Hexagonal Au5Zn from first principles

Au5Zn was modelled from Au5Ag (P-62m) by replacing Ag by Zn.

PBEsol: plane-wave DFT (VASP), gave the structure
HSE06: hybrid DFT (VASP), at the PBEsol geometry
PET-OMat-S: machine-learned potential, relaxed for itself
r2SCAN: meta-GGA DFT (GPAW), relaxed for itself

Computing times, on virtual CPUs of a shared Intel Xeon server
Method | k-points | One run
PBEsol (VASP) | 9×9×8 | not given
r2SCAN (GPAW) | 9×9×8 | 97 s on 8 CPUs
TM (VASP) | 9×9×8 | not given
HSE06 (VASP) | 8×8×6 | not given
HSEsol (VASP) | 8×8×6 | not given
PET-OMat-S | n/a | under 1 s on 1 CPU
One run is the wall time to compute the 6-atom cell from scratch, at fixed geometry with those k-points, plus any analysis of its bands, orbitals and charges, which differs between methods. HSE06 (VASP) takes its exact exchange from every second k-point along each axis. HSEsol (VASP) takes its exact exchange from every second k-point along each axis.

PBEsol: This metal's shear constants change too much with the k-mesh or smearing to give. HSE06 tends to make a metal's bands too wide and its moments too large, so a GGA is often nearer to measurement. The density of states is a broadened average over interpolated bands, and can be 20% or more from the value at the Fermi level itself.

Property | PBEsol | HSE06 | PET-OMat-S | r2SCAN
Formation energy (eV/atom) | −0.080 | n/a | −0.094 | −0.072
Volume per atom (Å³) | 16.52 | n/a | 17.52 | 17.24
Bulk modulus (GPa) | 165 | n/a | 126 | n/a
Density of states at E_F (states/eV per atom) | 0.28 | 0.22 | n/a | 0.27
Highest phonon at Γ (cm⁻¹) | 153 | n/a | 141 | n/a

It has no band gap in PBEsol. It has none in HSE06 or HSEsol either.

At 0 K, PBEsol finds no imaginary vibration at the zone centre.

{"space_group": "P-62m (No. 189)", "abc_angstrom": [4.933, 4.933, 4.704], "angles": [90, 90, 120], "sites": [["Zn", "1a", 0, 0, 0], ["Au", "2c", 0.3333, 0.6667, 0], ["Au", "3g", 0, 0.6718, 0.5]]}